Relaxed structures: Ru3Al2Si

In Ru3Al2Si, every Al atom was replaced by Zn or Sn. Each began in the structure of Ru3Al2Si, and the atoms and the lattice relaxed within its symmetry.

Ru3Al2Si (Cmmm), relaxed in MS0 (VASP):
{"group": "Cmmm", "cell": {"a": 4.18, "b": 12.492, "c": 2.948}, "sites": [["Al", "4j", 0, 0.1696, 0.5], ["Ru", "2a", 0, 0, 0], ["Ru", "4i", 0, 0.3399, 0], ["Si", "2c", 0, 0.5, 0.5]]}

Ru3Al2Si (Cmmm), relaxed in r2SCAN+rVV10 (our DFT code):
{"group": "Cmmm", "cell": {"a": 4.176, "b": 12.488, "c": 2.945}, "sites": [["Al", "4j", 0, 0.1699, 0.5], ["Ru", "2a", 0, 0, 0], ["Ru", "4i", 0, 0.34, 0], ["Si", "2c", 0, 0.5, 0.5]]}

Ru3Al2Si (Cmmm), relaxed in HSE06 (our DFT code):
{"group": "Cmmm", "cell": {"a": 4.169, "b": 12.48, "c": 2.936}, "sites": [["Al", "4j", 0, 0.1696, 0.5], ["Ru", "2a", 0, 0, 0], ["Ru", "4i", 0, 0.3399, 0], ["Si", "2c", 0, 0.5, 0.5]]}

Ru3Zn2Si (Cmmm), relaxed in PBEsol (our DFT code):
{"group": "Cmmm", "cell": {"a": 4.195, "b": 12.669, "c": 2.914}, "sites": [["Ru", "2a", 0, 0, 0], ["Ru", "4i", 0, 0.3472, 0], ["Si", "2c", 0, 0.5, 0.5], ["Zn", "4j", 0, 0.1749, 0.5]]}

Ru3Zn2Si (Cmmm), relaxed in MS0 (VASP):
{"group": "Cmmm", "cell": {"a": 4.192, "b": 12.669, "c": 2.916}, "sites": [["Ru", "2a", 0, 0, 0], ["Ru", "4i", 0, 0.3469, 0], ["Si", "2c", 0, 0.5, 0.5], ["Zn", "4j", 0, 0.1748, 0.5]]}

Ru3Zn2Si (Cmmm), relaxed in r2SCAN+rVV10 (our DFT code):
{"group": "Cmmm", "cell": {"a": 4.199, "b": 12.673, "c": 2.913}, "sites": [["Ru", "2a", 0, 0, 0], ["Ru", "4i", 0, 0.347, 0], ["Si", "2c", 0, 0.5, 0.5], ["Zn", "4j", 0, 0.1747, 0.5]]}

Ru3Zn2Si (Cmmm), relaxed in HSE06 (our DFT code):
{"group": "Cmmm", "cell": {"a": 4.237, "b": 12.761, "c": 2.888}, "sites": [["Ru", "2a", 0, 0, 0], ["Ru", "4i", 0, 0.3488, 0], ["Si", "2c", 0, 0.5, 0.5], ["Zn", "4j", 0, 0.1749, 0.5]]}

Ru3Sn2Si (Cmmm), unstable to distortion according to a learned potential, relaxed in PBEsol (our DFT code):
{"group": "Cmmm", "cell": {"a": 4.466, "b": 13.153, "c": 3.078}, "sites": [["Ru", "2a", 0, 0, 0], ["Ru", "4i", 0, 0.3485, 0], ["Si", "2c", 0, 0.5, 0.5], ["Sn", "4j", 0, 0.1671, 0.5]]}

Ru3Sn2Si (Cmmm), unstable to distortion according to a learned potential, relaxed in MS0 (VASP):
{"group": "Cmmm", "cell": {"a": 4.463, "b": 13.067, "c": 3.086}, "sites": [["Ru", "2a", 0, 0, 0], ["Ru", "4i", 0, 0.3461, 0], ["Si", "2c", 0, 0.5, 0.5], ["Sn", "4j", 0, 0.1666, 0.5]]}

Ru3Sn2Si (Cmmm), unstable to distortion according to a learned potential, relaxed in r2SCAN+rVV10 (our DFT code):
{"group": "Cmmm", "cell": {"a": 4.466, "b": 13.136, "c": 3.082}, "sites": [["Ru", "2a", 0, 0, 0], ["Ru", "4i", 0, 0.3479, 0], ["Si", "2c", 0, 0.5, 0.5], ["Sn", "4j", 0, 0.1669, 0.5]]}

Ru3Sn2Si (Cmmm), unstable to distortion according to a learned potential, relaxed in HSE06 (our DFT code):
{"group": "Cmmm", "cell": {"a": 4.461, "b": 13.01, "c": 3.099}, "sites": [["Ru", "2a", 0, 0, 0], ["Ru", "4i", 0, 0.3448, 0], ["Si", "2c", 0, 0.5, 0.5], ["Sn", "4j", 0, 0.166, 0.5]]}

Ru3Zn2Si (Cmmm), held on the lattice of Ru3Al2Si, relaxed in r2SCAN (our DFT code):
{"group": "Cmmm", "cell": {"a": 4.185, "b": 12.512, "c": 2.951}, "sites": [["Ru", "2a", 0, 0, 0], ["Ru", "4i", 0, 0.3465, 0], ["Si", "2c", 0, 0.5, 0.5], ["Zn", "4j", 0, 0.1743, 0.5]]}

Ru3Zn2Si (Cmmm), held on the lattice of Ru3Al2Si, relaxed in PBEsol (our DFT code):
{"group": "Cmmm", "cell": {"a": 4.178, "b": 12.498, "c": 2.943}, "sites": [["Ru", "2a", 0, 0, 0], ["Ru", "4i", 0, 0.3464, 0], ["Si", "2c", 0, 0.5, 0.5], ["Zn", "4j", 0, 0.1743, 0.5]]}

Ru3Zn2Si (Cmmm), held on the lattice of Ru3Al2Si, relaxed in MS0 (VASP):
{"group": "Cmmm", "cell": {"a": 4.18, "b": 12.492, "c": 2.948}, "sites": [["Ru", "2a", 0, 0, 0], ["Ru", "4i", 0, 0.3462, 0], ["Si", "2c", 0, 0.5, 0.5], ["Zn", "4j", 0, 0.1746, 0.5]]}

Ru3Zn2Si (Cmmm), held on the lattice of Ru3Al2Si, relaxed in r2SCAN+rVV10 (our DFT code):
{"group": "Cmmm", "cell": {"a": 4.176, "b": 12.488, "c": 2.945}, "sites": [["Ru", "2a", 0, 0, 0], ["Ru", "4i", 0, 0.3462, 0], ["Si", "2c", 0, 0.5, 0.5], ["Zn", "4j", 0, 0.1742, 0.5]]}

Ru3Zn2Si (Cmmm), held on the lattice of Ru3Al2Si, relaxed in HSE06 (our DFT code):
{"group": "Cmmm", "cell": {"a": 4.169, "b": 12.48, "c": 2.936}, "sites": [["Ru", "2a", 0, 0, 0], ["Ru", "4i", 0, 0.3475, 0], ["Si", "2c", 0, 0.5, 0.5], ["Zn", "4j", 0, 0.1744, 0.5]]}
